Relaxed structures: VGe2

The crystal structure of VGe2 was changed from MoSi2 type to P6222 or AlB2 type. The composition was held, and the atoms and the lattice relaxed within each structure's symmetry.

VGe2 (I4/mmm), relaxed in r2SCAN+D3(BJ)-ATM (our DFT code):
{"group": "I4/mmm", "cell": {"a": 3.246, "c": 8.144}, "sites": [["Ge", "4e", 0, 0, 0.339], ["V", "2a", 0, 0, 0]]}

VGe2 (I4/mmm), relaxed in MS-PBEl (VASP):
{"group": "I4/mmm", "cell": {"a": 3.249, "c": 8.193}, "sites": [["Ge", "4e", 0, 0, 0.3393], ["V", "2a", 0, 0, 0]]}

VGe2 (I4/mmm), relaxed in HISS (our DFT code):
{"group": "I4/mmm", "cell": {"a": 3.214, "c": 8.11}, "sites": [["Ge", "4e", 0, 0, 0.34], ["V", "2a", 0, 0, 0]]}

VGe2 (P6222), relaxed in LDA (our DFT code):
{"group": "P6_222", "cell": {"a": 4.71, "c": 6.488}, "sites": [["Ge", "6i", 0.1666, 0.3332, 0], ["V", "3c", 0, 0.5, "2/3"]]}

VGe2 (P6222), relaxed in r2SCAN+D3(BJ)-ATM (our DFT code):
{"group": "P6_222", "cell": {"a": 4.757, "c": 6.541}, "sites": [["Ge", "6i", 0.1659, 0.3318, 0], ["V", "3c", 0, 0.5, "2/3"]]}

VGe2 (P6222), relaxed in HISS (our DFT code):
{"group": "P6_222", "cell": {"a": 4.713, "c": 6.489}, "sites": [["Ge", "6i", 0.1657, 0.3313, 0], ["V", "3c", 0, 0.5, "2/3"]]}
